Tetragonal Ti4Co5Pt from first principles

The starting structure is that of Ti4Co5Ni (P4/mmm), with Ni replaced by Pt.

Method
We optimised the atoms and lattice with plane-wave PBE in VASP, keeping the symmetry. For comparison we relaxed it with the machine-learned potential SevenNet-l3i5.

Computing times, on virtual CPUs of a shared server
Method | k-points | One run
PBE (VASP) | 10×10×2 | 4.7 min on 1 CPU
r2SCAN+rVV10 (VASP) | 10×10×2 | 8 min on 4 CPUs
SevenNet-l3i5 | n/a | under 1 s on 1 CPU
One run is the wall time to compute the 10-atom cell from scratch, at fixed geometry with those k-points, plus any analysis of its bands, orbitals and charges, which differs between methods.

A machine-learned potential finds that this structure, once disturbed, distorts and gains at least 15 meV per atom. The density of states is a broadened average over interpolated bands, and can be 20% or more from the value at the Fermi level itself. The properties listed below are for a state with no moment on Co.

Structure
The crystal is tetragonal (P4/mmm). Its primitive cell in extended XYZ format, in Å:
10
Lattice="-3.0266 0 0 0 -3.0266 0 0 0 14.2755" pbc="T T T"
Ti -1.513 -1.513 2.733
Ti -1.513 -1.513 5.674
Ti -1.513 -1.513 8.601
Ti -1.513 -1.513 11.543
Co 0 0 12.63
Co 0 0 1.646
Co 0 0 4.322
Co 0 0 7.138
Co 0 0 9.954
Pt -1.513 -1.513 0

Stability
At 0 K, SevenNet-l3i5 finds it unstable, with imaginary vibration in a supercell of 40 atoms (down to 66i cm⁻¹).

Properties
Property | PBE | SevenNet-l3i5
Formation energy (eV/atom) | −0.342 | −0.394
Volume per atom (Å³) | 13.08 | 13.21
Bulk modulus (GPa) | n/a | 170
Density of states at E_F (states/eV per atom) | 0.96 | n/a

It has no band gap in PBE, and the states at the Fermi level are mainly Co d and Ti d. The force field EAM has no result, as it relaxes the parent to another structure.